Ir2InB (Cmcm)

Ir2InB was modelled from Ir2GaB (Cmcm) by replacing Ga by In.

Method
Structure relaxed by r2SCAN in the program VASP. Also run on that structure: RPA@r2SCAN (VASP). Relaxed separately: PBEsol (VASP) and the machine-learned potential PET-OMat-S.

Computing times, on virtual CPUs of a shared AMD EPYC server
Method | k-points | One run
r2SCAN (VASP) | 13×7×13 | not given
r2SCAN (GPAW) | 13×7×13 | 14 min on 8 CPUs
PBEsol (VASP) | 13×7×13 | not given
MS1 (VASP) | 13×7×13 | not given
rSCAN (VASP) | 13×7×13 | not given
RPA@r2SCAN (VASP) | n/a | not given
PET-OMat-S | n/a | under 1 s on 1 CPU
One run is the wall time to compute the 8-atom cell from scratch, at fixed geometry with those k-points, plus any analysis of its bands, orbitals and charges, which differs between methods. The RPA's time for a cell covers about twenty starts of its program, on the primitive cell and several k-meshes, which count as one run.

The RPA's numerical error is about 5 meV per atom in a crystal with a clear gap and 15 in one without, or at times three times that, so it doesn't resolve smaller differences. The density of states is a broadened average over interpolated bands, and can be 20% or more from the value at the Fermi level itself.

Structure
The crystal is orthorhombic (Cmcm). Its primitive cell in extended XYZ format, in Å:
8
Lattice="2.9187 0 0 0 0 5.7729 1.4594 -6.5626 0" pbc="T T T"
B 2.919 -3.689 4.33
B 1.459 -2.874 1.443
In 1.459 -0.058 4.33
In 2.919 -6.504 1.443
Ir 1.459 -4.509 2.905
Ir 2.919 -2.053 2.868
Ir 2.919 -2.053 0.018
Ir 1.459 -4.509 5.755

Properties
Property | r2SCAN | PBEsol | RPA@r2SCAN | PET-OMat-S
Formation energy (eV/atom) | −0.232 | −0.183 | −0.203 | −0.157
Volume per atom (Å³) | 13.82 | 13.61 | n/a | 14.07
Bulk modulus (GPa) | n/a | n/a | n/a | 205
Density of states at E_F (states/eV per atom) | 0.28 | 0.30 | n/a | n/a

It has no band gap in r2SCAN, and the states at the Fermi level are mainly Ir d.

Stability
At 0 K, PET-OMat-S finds no imaginary vibration in a supercell of 16 atoms.